Relaxed structures: LuZn12

In LuZn12, one Zn atom in 24 (10-fold site) was replaced by Ga or In. All runs used one cell of 26 atoms, in which the atoms and the lattice relaxed.

LuZn12 (C2/m), relaxed in r2SCAN:
{"group": "C2/m", "cell": {"a": 10.061, "b": 8.714, "c": 5.106, "beta": 120.23}, "sites": [["Lu", "2a", 0, 0, 0], ["Zn", "4e", 0.25, 0.25, 0], ["Zn", "4f", 0.25, 0.25, 0.5], ["Zn", "4g", 0, 0.3538, 0], ["Zn", "4h", 0, 0.2158, 0.5], ["Zn", "4i", 0.1466, 0.5, 0.6477], ["Zn", "4i", 0.2164, 0, 0.7172]]}

LuZn12 (C2/m), relaxed in PBEsol:
{"group": "C2/m", "cell": {"a": 10.011, "b": 8.674, "c": 5.077, "beta": 120.18}, "sites": [["Lu", "2a", 0, 0, 0], ["Zn", "4e", 0.25, 0.25, 0], ["Zn", "4f", 0.25, 0.25, 0.5], ["Zn", "4g", 0, 0.3534, 0], ["Zn", "4h", 0, 0.215, 0.5], ["Zn", "4i", 0.147, 0.5, 0.6479], ["Zn", "4i", 0.2157, 0, 0.7166]]}

LuZn12 (C2/m), relaxed in r2SCAN+D3(BJ)-ATM:
{"group": "C2/m", "cell": {"a": 10.02, "b": 8.68, "c": 5.076, "beta": 120.19}, "sites": [["Lu", "2a", 0, 0, 0], ["Zn", "4e", 0.25, 0.25, 0], ["Zn", "4f", 0.25, 0.25, 0.5], ["Zn", "4g", 0, 0.3537, 0], ["Zn", "4h", 0, 0.2156, 0.5], ["Zn", "4i", 0.1466, 0.5, 0.6478], ["Zn", "4i", 0.2162, 0, 0.7169]]}

LuZn12 (C2/m), relaxed in HSE06:
{"group": "C2/m", "cell": {"a": 10.222, "b": 8.867, "c": 5.179, "beta": 120.1}, "sites": [["Lu", "2a", 0, 0, 0], ["Zn", "4e", 0.25, 0.25, 0], ["Zn", "4f", 0.25, 0.25, 0.5], ["Zn", "4g", 0, 0.3537, 0], ["Zn", "4h", 0, 0.2153, 0.5], ["Zn", "4i", 0.1468, 0.5, 0.6483], ["Zn", "4i", 0.2158, 0, 0.717]]}

Ga substituting for Zn (10-fold site) in LuZn12 (C2/m), 1 in 24, relaxed in r2SCAN:
26
Lattice="4.3516 -4.3518 -2.5826 -4.3524 -4.3524 2.5823 -4.3322 -4.3527 -7.7143" pbc="T T T"
Zn -1.878 -8.685 -7.741
Zn 0.003 -6.836 -7.701
Zn -2.161 -6.528 -6.431
Zn -5.599 -8.718 -5.187
Lu -0.003 -8.716 -5.154
Zn -4.326 -6.221 -5.161
Lu -8.672 -8.694 -5.126
Zn -3.077 -8.692 -5.094
Zn 0.004 -5.632 -5.139
Zn -2.445 -4.372 -5.122
Ga -6.513 -6.529 -3.849
Zn -2.17 -6.544 -3.849
Zn -2.182 -2.192 -3.824
Zn -1.857 -8.711 -2.559
Zn 0.003 -6.825 -2.574
Zn -1.27 -4.358 -2.559
Zn 1.28 -4.346 -2.59
Zn -4.33 -7.447 -2.516
Zn -2.172 -6.528 -1.283
Zn -2.171 -2.176 -1.283
Zn -4.346 -6.232 0.008
Zn -0.013 -5.61 -0.05
Zn -2.486 -4.346 -0.007
Zn 0.006 -3.072 -0.009
Zn -2.173 -6.512 1.283
Zn -2.16 -2.161 1.258

Ga substituting for Zn (10-fold site) in LuZn12 (C2/m), 1 in 24, relaxed in PBEsol:
26
Lattice="4.3319 -4.3311 -2.5708 -4.3351 -4.3343 2.5708 -4.3108 -4.3342 -7.6723" pbc="T T T"
Zn -1.863 -8.647 -7.7
Zn 0.004 -6.813 -7.661
Zn -2.151 -6.5 -6.397
Zn -5.577 -8.681 -5.155
Lu -8.633 -8.657 -5.095
Zn -3.06 -8.653 -5.068
Lu -0.004 -8.677 -5.128
Zn -4.306 -6.186 -5.133
Zn 0.003 -5.609 -5.116
Zn -2.439 -4.353 -5.094
Ga -6.484 -6.501 -3.826
Zn -2.159 -6.515 -3.829
Zn -2.171 -2.182 -3.803
Zn 0.002 -6.799 -2.56
Zn 1.277 -4.326 -2.575
Zn -1.843 -8.672 -2.545
Zn -4.311 -7.412 -2.506
Zn -1.268 -4.34 -2.546
Zn -2.163 -6.5 -1.275
Zn -2.161 -2.167 -1.275
Zn -4.328 -6.2 0.009
Zn -0.016 -5.588 -0.045
Zn -2.484 -4.328 -0.006
Zn 0.006 -3.056 -0.006
Zn -2.167 -6.484 1.278
Zn -2.152 -2.152 1.252

Ga substituting for Zn (10-fold site) in LuZn12 (C2/m), 1 in 24, relaxed in HSE06:
26
Lattice="4.4269 -4.4261 -2.6169 -4.4281 -4.4286 2.6191 -4.4071 -4.4259 -7.8184" pbc="T T T"
Zn -1.905 -8.833 -7.84
Zn 0.004 -6.96 -7.806
Zn -2.199 -6.64 -6.517
Zn -5.697 -8.865 -5.249
Lu -8.822 -8.842 -5.193
Zn -3.129 -8.842 -5.167
Zn -4.402 -6.319 -5.228
Zn 0.004 -5.727 -5.212
Zn -2.492 -4.446 -5.194
Zn -2.204 -6.656 -3.901
Ga -6.626 -6.641 -3.9
Zn -2.218 -2.232 -3.877
Zn -1.882 -8.862 -2.594
Zn -4.406 -7.573 -2.564
Zn 0.003 -6.946 -2.605
Lu -4.431 -4.439 -2.606
Zn -1.293 -4.433 -2.589
Zn 1.302 -4.42 -2.627
Zn -2.209 -6.641 -1.299
Zn 2.228 -6.621 -1.339
Zn -2.209 -2.214 -1.3
Zn -4.421 -6.336 0.008
Zn -0.013 -5.709 -0.034
Zn -2.537 -4.42 -0.003
Zn 0.005 -3.126 -0.005
Zn -2.214 -6.626 1.304

In substituting for Zn (10-fold site) in LuZn12 (C2/m), 1 in 24, relaxed in r2SCAN:
26
Lattice="4.3633 -4.3617 -2.6312 -4.3714 -4.3733 2.6371 -4.3459 -4.3663 -7.8575" pbc="T T T"
Zn -1.846 -8.671 -7.965
Zn -0.032 -6.837 -7.744
Zn -2.171 -6.549 -6.55
Zn 2.144 -6.589 -6.443
Zn -5.587 -8.764 -5.448
Zn -4.309 -6.261 -5.355
Zn -0.03 -5.674 -5.165
Zn -2.495 -4.427 -5.134
Zn -3.126 -8.707 -5.014
In -6.538 -6.555 -3.915
Zn -2.228 -6.583 -3.885
Zn -1.9 -8.743 -2.58
Zn -0.007 -6.887 -2.65
Lu -4.372 -4.384 -2.574
Zn -1.28 -4.389 -2.604
Zn 1.284 -4.342 -2.638
Zn -4.347 -7.521 -2.356
Zn -2.183 -6.552 -1.302
Zn -2.179 -2.185 -1.305
Zn -0.02 -5.584 -0.249
Zn 0.035 -3.058 -0.076
Zn -4.36 -6.218 0.045
Zn -2.467 -4.361 -0.024
Zn -2.139 -2.143 1.201
Zn -2.139 -6.522 1.28
Lu -4.358 -4.359 2.601

In substituting for Zn (10-fold site) in LuZn12 (C2/m), 1 in 24, relaxed in PBEsol:
26
Lattice="4.3452 -4.3415 -2.6136 -4.3563 -4.3571 2.6214 -4.3232 -4.3479 -7.7943" pbc="T T T"
Zn -1.838 -8.635 -7.9
Zn -0.027 -6.822 -7.689
Zn -2.159 -6.521 -6.497
Zn -5.572 -8.735 -5.372
Zn -4.29 -6.22 -5.305
Zn -0.026 -5.649 -5.142
Zn -2.48 -4.407 -5.094
Zn -3.102 -8.664 -5.001
Zn -2.21 -6.553 -3.855
In -6.51 -6.529 -3.88
Zn -2.205 -2.219 -3.784
Zn -1.878 -8.707 -2.562
Zn -0.007 -6.855 -2.624
Lu -4.351 -4.366 -2.555
Zn -1.275 -4.37 -2.574
Zn 1.281 -4.324 -2.626
Zn -4.322 -7.484 -2.368
Zn 2.211 -6.475 -1.416
Zn -2.175 -6.526 -1.289
Zn -2.17 -2.176 -1.293
Zn -0.029 -5.567 -0.211
Zn 0.032 -3.045 -0.058
Lu 0 -8.685 -0.023
Zn -4.344 -6.196 0.046
Zn -2.473 -4.344 -0.017
Zn -2.141 -6.498 1.276

In substituting for Zn (10-fold site) in LuZn12 (C2/m), 1 in 24, relaxed in r2SCAN+D3(BJ)-ATM:
26
Lattice="4.3448 -4.3437 -2.6147 -4.354 -4.3566 2.6206 -4.3304 -4.3495 -7.811" pbc="T T T"
Zn -1.847 -8.637 -7.917
Zn -0.034 -6.818 -7.7
Zn -2.164 -6.523 -6.51
Zn 2.135 -6.561 -6.406
Zn -5.569 -8.732 -5.406
Zn -4.294 -6.229 -5.321
Zn -0.03 -5.651 -5.14
Zn -2.48 -4.409 -5.104
Zn -3.113 -8.671 -4.994
Zn -2.219 -6.556 -3.863
In -6.513 -6.53 -3.893
Zn -1.888 -8.709 -2.566
Zn -0.008 -6.856 -2.633
Lu -4.355 -4.367 -2.561
Zn -1.276 -4.371 -2.586
Zn 1.278 -4.325 -2.624
Zn -4.328 -7.489 -2.356
Zn -2.176 -6.527 -1.295
Zn -2.171 -2.177 -1.298
Zn -0.024 -5.564 -0.233
Zn 0.033 -3.046 -0.07
Lu 0.004 -8.686 -0.028
Zn -4.343 -6.197 0.044
Zn -2.464 -4.344 -0.023
Zn -2.133 -2.136 1.196
Zn -2.133 -6.497 1.273

In substituting for Zn (10-fold site) in LuZn12 (C2/m), 1 in 24, relaxed in HSE06:
26
Lattice="4.4448 -4.4423 -2.6605 -4.4507 -4.4517 2.6665 -4.4184 -4.4446 -7.9346" pbc="T T T"
Zn -1.877 -8.83 -8.033
Zn -0.026 -6.975 -7.844
Zn -2.204 -6.667 -6.615
Zn -5.694 -8.928 -5.44
Zn -4.382 -6.36 -5.386
Zn -0.016 -5.768 -5.238
Zn -2.531 -4.505 -5.196
Zn -3.165 -8.859 -5.122
In -6.652 -6.672 -3.951
Zn -2.236 -6.704 -3.936
Zn -2.255 -2.268 -3.859
Zn 0 -7.007 -2.663
Zn 1.309 -4.424 -2.67
Zn -1.917 -8.903 -2.611
Lu -4.445 -4.46 -2.607
Zn -1.299 -4.467 -2.625
Zn -4.412 -7.644 -2.44
Zn -2.22 -6.671 -1.314
Zn -2.217 -2.224 -1.317
Zn -0.029 -5.698 -0.189
Zn 0.027 -3.122 -0.056
Lu 0.005 -8.882 -0.022
Zn -4.441 -6.335 0.035
Zn -2.524 -4.439 -0.017
Zn -2.179 -2.181 1.225
Zn -2.204 -6.638 1.308
